Crystal record: VNi2Se6 (C2/m)

This crystal was derived from VNi2Te6 (C2/m) by replacing Te by Se.

The DFT code relaxed the cell in r2SCAN+rVV10, with the DFT code's soft PAW datasets, plane waves to 500 eV, Gaussian smearing of 0.1 eV. That geometry also served for the hybrid HSE06. A copy was also relaxed with rVV10.

Computing times, on virtual CPUs of a shared AMD EPYC server
Method | k-points | One run
r2SCAN+rVV10 | 8×8×8 | 5.2 min on 4 CPUs
rVV10 | 8×8×8 | 2.8 min on 2 CPUs
HSE06 | 8×8×8 | 4.4 min on 16 CPUs
HSE12s | 5×5×5 | 2.5 min on 8 CPUs
PBEsol+DMFT (w2dynamics) | 10×10×10 | not given
One run is the wall time to compute the 9-atom cell from scratch, at fixed geometry with those k-points, plus any analysis of its bands, orbitals and charges, which differs between methods. DMFT's k-points and times are for primitive cells, which can have fewer atoms, and one run covers its bands and all the iterations of its loop.

A machine-learned potential finds that this structure, once disturbed, distorts and gains at least 15 meV per atom. r2SCAN+rVV10 tends to overstate a metal's moments. HSE06 tends to make a metal's bands too wide and its moments too large, so a GGA is often nearer to measurement. Bulk VNi2Se6 was computed with parallel spins. At its relaxed geometry under rVV10, the lower of two antiparallel starts ends about 20 meV per magnetic atom higher, and no other order was tried. That test may not hold for r2SCAN+rVV10, which finds much larger moments.

The crystal is monoclinic (C2/m). Its primitive cell in POSCAR format:
VNi2Se6
1.0
0 -3.4463 0
-5.8312 1.7232 0.0133
-1.5573 1.7232 -8.9552
V Ni Se
1 2 6
Direct
0 0 0
0.6657 0.9975 0.3339
0.3343 0.0025 0.6661
0.9914 0.2405 0.7422
0.0086 0.7595 0.2578
0.6819 0.7841 0.5797
0.3181 0.2159 0.4203
0.6719 0.249 0.0949
0.3281 0.751 0.9051

At 0 K, rVV10 finds it unstable, with imaginary vibration at the zone centre (down to 55i cm⁻¹).

Property | Method and value
Formation energy (eV/atom) | r2SCAN+rVV10 gives −0.464, rVV10 gives −0.322
Spin moment per atom (μB) | r2SCAN+rVV10 gives 0.18, HSE06 gives 0.17, rVV10 gives 0.16
Volume per atom (Å³) | r2SCAN+rVV10 gives 20.00, rVV10 gives 20.75
Bulk modulus (GPa) | rVV10 gives 42

It has no band gap in r2SCAN+rVV10, and the states at the Fermi level are mainly Se p and V d. It has none in HSE06 either. Dynamical mean-field theory (PBEsol+DMFT in w2dynamics; U = 8.5 eV and J = 0.93 eV on Ni d; U = 4.9 eV and J = 0.64 eV on V d; a static U of 3 eV on Se p) describes the paramagnet at 600 K. Such results depend on U and J, and some true Mott insulators stay metals. The paramagnet is a metal whose quasiparticles are damped, so its mass enhancement is rough. It has a mass enhancement of 2.0 and unscreened d moments of up to 1.3 μB.